YNiSi (P63/mmc)

The starting structure is a calculated one from the Alexandria database (agm002187868).

How was it computed?
The geometry is from PBEsol (our DFT code, 420 eV cutoff) under symmetry constraints. Values from the hybrid HSE06 (our DFT code) and the machine-learned potential PET-OMat-S follow a separate relaxation.

Computing times, on virtual CPUs of a shared AMD EPYC server
Method | k-points | One run
PBEsol (our DFT code) | 11×11×5 | 24 s on 1 CPU
r2SCAN (our DFT code) | 11×11×5 | 14 s on 1 CPU
MS-B86bl (VASP) | 11×11×5 | not given
HSE06 (our DFT code) | 9×9×4 | 45 s on 4 CPUs
PET-OMat-S | n/a | under 1 s on 1 CPU
PBEsol+DMFT (w2dynamics) | 16×16×6 | not given
One run is the wall time to compute the 6-atom cell from scratch, at fixed geometry with those k-points, plus any analysis of its bands, orbitals and charges, which differs between methods. DMFT's k-points and times are for primitive cells, which can have fewer atoms, and one run covers its bands and all the iterations of its loop.

The properties listed below are for a state with no moment on Ni. HSE06 tends to make a metal's bands too wide and its moments too large, so a GGA is often nearer to measurement. The density of states is a broadened average over interpolated bands, and can be 20% or more from the value at the Fermi level itself.

Where are the atoms?
The crystal is hexagonal (P63/mmc). Its primitive cell in POSCAR format:
YNiSi
1.0
3.9294 0 0
-1.9647 3.403 0
0 0 7.9174
Si Ni Y
2 2 2
Direct
0.3333 0.6667 0.75
0.6667 0.3333 0.25
0.3333 0.6667 0.25
0.6667 0.3333 0.75
0 0 0
0 0 0.5

What is known of its stability?
At 0 K, PBEsol finds no imaginary vibration at the zone centre.

What does the calculation predict?
Property | Method and value
Formation energy (eV/atom) | PBEsol gives −0.831, HSE06 gives −0.829, PET-OMat-S gives −0.798
Volume per atom (Å³) | PBEsol gives 17.64, HSE06 gives 18.11, PET-OMat-S gives 18.19
Bulk modulus (GPa) | PBEsol gives 112, PET-OMat-S gives 100
Density of states at E_F (states/eV per atom) | PBEsol gives 0.95, HSE06 gives 0.57
Shear modulus (GPa) | PBEsol gives 41, PET-OMat-S gives 37
Debye temperature from elasticity (K) | PBEsol gives 352, PET-OMat-S gives 335

It has no band gap in PBEsol, and the states at the Fermi level are mainly Ni d and Y d. It has none in HSE06 either. Dynamical mean-field theory (PBEsol+DMFT in w2dynamics; U = 8.5 eV and J = 0.93 eV on Ni d) describes the paramagnet at 600 K. Such results depend on U and J. The paramagnet is a Fermi liquid. It has a mass enhancement of 1.2 and no large unscreened d moment.

What has been measured?
A sample of this composition has been made, with a cell that fits Pnma (Höting et al., 2014).